Relaxed structures: IrCoGe4

In IrCoGe4, one Ir atom in 4 was replaced by In or Pt. All runs used one cell of 24 atoms, in which the atoms and the lattice relaxed.

IrCoGe4 (P4/mmm), relaxed in PBEsol:
{"group": "P4/mmm", "cell": {"a": 4.032, "c": 5.847}, "sites": [["Co", "1a", 0, 0, 0], ["Ge", "4i", 0, 0.5, 0.2326], ["Ir", "1d", 0.5, 0.5, 0.5]]}

IrCoGe4 (P4/mmm), relaxed in HSE06:
{"group": "P4/mmm", "cell": {"a": 4.019, "c": 5.854}, "sites": [["Co", "1a", 0, 0, 0], ["Ge", "4i", 0, 0.5, 0.2311], ["Ir", "1d", 0.5, 0.5, 0.5]]}

IrCoGe4 (P4/mmm), relaxed in HSE03:
{"group": "P4/mmm", "cell": {"a": 4.026, "c": 5.86}, "sites": [["Co", "1a", 0, 0, 0], ["Ge", "4i", 0, 0.5, 0.2313], ["Ir", "1d", 0.5, 0.5, 0.5]]}

In substituting for Ir in IrCoGe4 (P4/mmm), 1 in 4, relaxed in r2SCAN:
{"group": "I4/mmm", "cell": {"a": 8.153, "c": 11.986}, "sites": [["Co", "8f", 0.25, 0.25, 0.25], ["Ge", "16n", 0, 0.2478, 0.37], ["Ge", "16n", 0, 0.2659, 0.1425], ["In", "2a", 0, 0, 0], ["Ir", "2b", 0, 0, 0.5], ["Ir", "4c", 0, 0.5, 0]]}

In substituting for Ir in IrCoGe4 (P4/mmm), 1 in 4, relaxed in PBEsol:
{"group": "I4/mmm", "cell": {"a": 8.128, "c": 11.968}, "sites": [["Co", "8f", 0.25, 0.25, 0.25], ["Ge", "16n", 0, 0.2478, 0.37], ["Ge", "16n", 0, 0.2656, 0.1427], ["In", "2a", 0, 0, 0], ["Ir", "2b", 0, 0, 0.5], ["Ir", "4c", 0, 0.5, 0]]}

In substituting for Ir in IrCoGe4 (P4/mmm), 1 in 4, relaxed in HSE06:
{"group": "I4/mmm", "cell": {"a": 8.142, "c": 11.901}, "sites": [["Co", "8f", 0.25, 0.25, 0.25], ["Ge", "16n", 0, 0.2477, 0.3702], ["Ge", "16n", 0, 0.2663, 0.1427], ["In", "2a", 0, 0, 0], ["Ir", "2b", 0, 0, 0.5], ["Ir", "4c", 0, 0.5, 0]]}

In substituting for Ir in IrCoGe4 (P4/mmm), 1 in 4, relaxed in HSE03:
{"group": "I4/mmm", "cell": {"a": 8.154, "c": 11.924}, "sites": [["Co", "8f", 0.25, 0.25, 0.25], ["Ge", "16n", 0, 0.2478, 0.3702], ["Ge", "16n", 0, 0.2664, 0.1428], ["In", "2a", 0, 0, 0], ["Ir", "2b", 0, 0, 0.5], ["Ir", "4c", 0, 0.5, 0]]}

Pt substituting for Ir in IrCoGe4 (P4/mmm), 1 in 4, relaxed in r2SCAN:
{"group": "I4/mmm", "cell": {"a": 8.06, "c": 11.841}, "sites": [["Co", "8f", 0.25, 0.25, 0.25], ["Ge", "16n", 0, 0.2496, 0.3668], ["Ge", "16n", 0, 0.2529, 0.1357], ["Ir", "2b", 0, 0, 0.5], ["Ir", "4c", 0, 0.5, 0], ["Pt", "2a", 0, 0, 0]]}

Pt substituting for Ir in IrCoGe4 (P4/mmm), 1 in 4, relaxed in PBEsol:
{"group": "I4/mmm", "cell": {"a": 8.058, "c": 11.777}, "sites": [["Co", "8f", 0.25, 0.25, 0.25], ["Ge", "16n", 0, 0.2496, 0.367], ["Ge", "16n", 0, 0.2528, 0.1353], ["Ir", "2b", 0, 0, 0.5], ["Ir", "4c", 0, 0.5, 0], ["Pt", "2a", 0, 0, 0]]}

Pt substituting for Ir in IrCoGe4 (P4/mmm), 1 in 4, relaxed in HSE06:
{"group": "I4/mmm", "cell": {"a": 8.029, "c": 11.803}, "sites": [["Co", "8f", 0.25, 0.25, 0.25], ["Ge", "16n", 0, 0.2495, 0.3666], ["Ge", "16n", 0, 0.253, 0.1361], ["Ir", "2b", 0, 0, 0.5], ["Ir", "4c", 0, 0.5, 0], ["Pt", "2a", 0, 0, 0]]}

Pt substituting for Ir in IrCoGe4 (P4/mmm), 1 in 4, relaxed in HSE03:
{"group": "I4/mmm", "cell": {"a": 8.043, "c": 11.815}, "sites": [["Co", "8f", 0.25, 0.25, 0.25], ["Ge", "16n", 0, 0.2495, 0.3666], ["Ge", "16n", 0, 0.253, 0.136], ["Ir", "2b", 0, 0, 0.5], ["Ir", "4c", 0, 0.5, 0], ["Pt", "2a", 0, 0, 0]]}
